Computed properties of NbBC (P-6m2)

This crystal was modelled from WB2 (P63/mmc) by replacing W by Nb, then replacing 50% of the B by C in an ordered pattern.

How was it computed?
r2SCAN: meta-GGA DFT (our DFT code), gave the structure
HSE06: hybrid DFT (our DFT code), relaxed for itself
PBEsol: plane-wave DFT (our DFT code), relaxed for itself

Computing times, on virtual CPUs of a shared AMD EPYC server
Method | k-points | One run
r2SCAN (our DFT code) | 11×11×2 | 42 s on 1 CPU
r2SCAN (VASP) | 11×11×2 | not given
PBEsol (our DFT code) | 11×11×2 | 19 s on 1 CPU
MS2 (GPAW) | 11×11×2 | not given
MS-B86bl (VASP) | 11×11×2 | not given
HISS (our DFT code) | 10×10×2 | 92 s on 2 CPUs
HSE06 (our DFT code) | 10×10×2 | 96 s on 2 CPUs
One run is the wall time to compute the 12-atom cell from scratch, at fixed geometry with those k-points, plus any analysis of its bands, orbitals and charges, which differs between methods.

The formation energy's elemental references include diamond-cubic C. HSE06 tends to make a metal's bands too wide and its moments too large, so a GGA is often nearer to measurement. The density of states is a broadened average over interpolated bands, and can be 20% or more from the value at the Fermi level itself.

What does the calculation predict?
Formation energy (eV/atom): r2SCAN gives −0.242, HSE06 gives −0.252, PBEsol gives −0.254
Volume per atom (Å³): r2SCAN gives 9.26, HSE06 gives 9.09, PBEsol gives 9.06
Bulk modulus (GPa): HSE06 gives 304, PBEsol gives 301
Density of states within 0.4 eV of E_F (states/eV per atom): r2SCAN gives 0.34, HSE06 gives 0.29, PBEsol gives 0.36

It has no band gap in r2SCAN, and the states at the Fermi level are mainly Nb d. It has none in HISS or HSE06 either.

What is known of its stability?
At 0 K, PBEsol finds no imaginary vibration at the zone centre.

Where are the atoms?
The crystal is hexagonal (P-6m2). Its primitive cell in fractional coordinates:
a, b, c = 2.865, 2.865, 15.627 Å; α, β, γ = 90°, 90°, 120°
C 0 0 0.25
C 0.6667 0.3333 0.75
C 0.3333 0.6667 0.015
C 0.3333 0.6667 0.485
B 0 0 0.75
B 0.3333 0.6667 0.25
B 0.6667 0.3333 0.9865
B 0.6667 0.3333 0.5135
Nb 0.3333 0.6667 0.6267
Nb 0.6667 0.3333 0.3726
Nb 0.6667 0.3333 0.1274
Nb 0.3333 0.6667 0.8733